In4BP4Bi (Imm2)

In4BP4Bi was built from In4GaP4Sb (Imm2; itself made from InP by substitution) by replacing Sb by Bi, then replacing Ga by B.

How was it computed?
Structure relaxed by r2SCAN in a DFT program. Relaxed separately: the hybrid HSE06 and PBEsol.

Computing times, on virtual CPUs of a shared AMD EPYC server
Method | k-points | One run
r2SCAN | 7×7×7 | 2 min on 1 CPU
PBEsol | 7×7×7 | 81 s on 1 CPU
HSE06 | 7×7×7 | 99 s on 12 CPUs
One run is the wall time to compute the 10-atom cell from scratch, at fixed geometry with those k-points, plus any analysis of its bands, orbitals and charges, which differs between methods.

A machine-learned potential finds that this structure, once disturbed, distorts and gains at least 30 meV per atom. r2SCAN: This metal's phonons change too much with the k-mesh or smearing to give. The formation energy's elemental references include orthorhombic P. HSE06 tends to make a metal's bands too wide and its moments too large, so a GGA is often nearer to measurement. The density of states is a broadened average over interpolated bands, and can be 20% or more from the value at the Fermi level itself.

Where are the atoms?
{"space_group": "Imm2 (No. 44)", "abc_angstrom": [3.985, 4.06, 30.373], "angles": [90, 90, 90], "sites": [["P", "2b", 0.5, 0, 0.1626], ["P", "2b", 0, 0.5, 0.2242], ["P", "2b", 0, 0.5, 0.4591], ["P", "2b", 0, 0.5, 0.0607], ["B", "2a", 0, 0, 0.1935], ["In", "2a", 0, 0, 0.0115], ["In", "2a", 0, 0, 0.6126], ["In", "2a", 0, 0, 0.7746], ["In", "2a", 0, 0, 0.4097], ["Bi", "2b", 0.5, 0, 0.3414]]}

What is known of its stability?
At 0 K, r2SCAN finds it unstable, with imaginary vibration at the zone centre (down to 172i cm⁻¹).

What does the calculation predict?
Property | r2SCAN | HSE06 | PBEsol
Formation energy (eV/atom) | −0.006 | 0.040 | 0.097
Volume per atom (Å³) | 24.57 | 24.41 | 24.08
Density of states at E_F (states/eV per atom) | 0.11 | 0.10 | 0.12

It has no band gap in r2SCAN. It has none in HSE06 either.